H2MgF4 (C2/m)

H2MgF4 was derived from H2HgF4 (C2/m) by replacing Hg by Mg.

Structure relaxed by rev-vdW-DF2 in the program Quantum ESPRESSO. Also run on that structure: the hybrid HSE06+D3(BJ) (VASP) and r2SCAN-L (VASP).

Computing times, on virtual CPUs of a shared Intel Xeon server
Method | k-points | One run
rev-vdW-DF2 (Quantum ESPRESSO) | 6×6×7 | 3 min on 2 CPUs
r2SCAN-L (VASP) | 6×6×7 | not given
r2SCAN+D3(BJ) (VASP) | 6×6×7 | not given
SCAN0 (VASP) | 4×4×4 | not given
HSE06+D3(BJ) (VASP) | 4×4×5 | not given
RPA@r2SCAN (VASP) | n/a | not given
HSE06+BSE (VASP) | 7×7×7 | not given
One run is the wall time to compute the 7-atom cell from scratch, at fixed geometry with those k-points, plus any analysis of its bands, orbitals and charges, which differs between methods. Semilocal runs correct the energies, forces and stresses of HSE06+D3(BJ) (VASP) for a coarse k-mesh, and a single run's time leaves them out. The time of a method with +BSE in its name includes its semilocal bands and screening, but not the run whose gap it borrows. The RPA's time for a cell covers about twenty starts of its program, on the primitive cell and several k-meshes, which count as one run.

The cell's proportions changed by 35% as it relaxed. A machine-learned potential finds that this structure, once disturbed, distorts and gains at least 72 meV per atom. r2SCAN-L is an orbital-free form of r2SCAN, which takes the density's Laplacian in place of the kinetic energy density. r2SCAN-L typically makes a semiconductor's gap 0.8 eV too narrow. The HSE06+D3(BJ) k-mesh is coarse, which can put its gap about 0.05 eV off.

{"space_group": "C2/m (No. 12)", "abc_angstrom": [9.92, 4.079, 3.321], "angles": [90, 107.43, 90], "sites": [["H", "4i", 0.7363, 0, 0.2409], ["F", "4i", 0.1288, 0, 0.6162], ["F", "4i", 0.6251, 0, 0.1147], ["Mg", "2a", 0, 0, 0]]}

Mg has 8 F at 2.06 to 2.36 Å.

Property | Method and value
Band gap (eV) | rev-vdW-DF2 gives 6.45, HSE06+D3(BJ) gives 8.85, r2SCAN-L gives 6.80
Formation energy (eV/atom) | rev-vdW-DF2 gives −2.382
Volume per atom (Å³) | rev-vdW-DF2 gives 9.16
Harmonic-mean electron mass (m_e) | r2SCAN-L gives 0.538

In rev-vdW-DF2 the valence edge is mainly F p; the conduction edge is mainly Mg s and F s. Local-orbital LDA in the program SIESTA has no result, as it relaxes the parent to another structure. The machine-learned potential SevenNet-0+D3(BJ) has no result, as it relaxes the parent to another structure. Excitons were added by the Bethe-Salpeter equation (HSE06+BSE, in VASP), on PBEsol bands moved rigidly to the gap of HSE06+D3(BJ). In tests, such excitons' binding energies lay up to 35% above those of published calculations. The ions are held still. In a polar crystal their screening weakens the real binding, at times severalfold if it is well under 1 eV. The equation's k-mesh and limited bands can put its refractive index 5% off, or 10% near the absorption edge. HSE06's gap is often 1 to 3 eV too narrow in a wide-gap crystal, and about 1 eV in a thin film, which puts the excitons too low by as much, and an index up to 15% too high. In HSE06+BSE, the lowest direct exciton's binding energy is 1.62 eV, the lowest bright exciton's energy is 7.79 eV and the mean refractive index at 589 nm is 1.44. The binding energy counts from the smallest direct gap, and that exciton is dark or weak.

At 0 K, r2SCAN+D3(BJ) in the program VASP finds it unstable, with imaginary vibration at the zone centre (down to 124i cm⁻¹). The RPA's numerical error is about 5 meV per atom in a crystal with a clear gap and 15 in one without, or at times three times that, so it doesn't resolve smaller differences. In RPA@r2SCAN (VASP), at the rev-vdW-DF2 geometry and so with some strain energy, this crystal's formation energy from the elements is −2.417 eV/atom.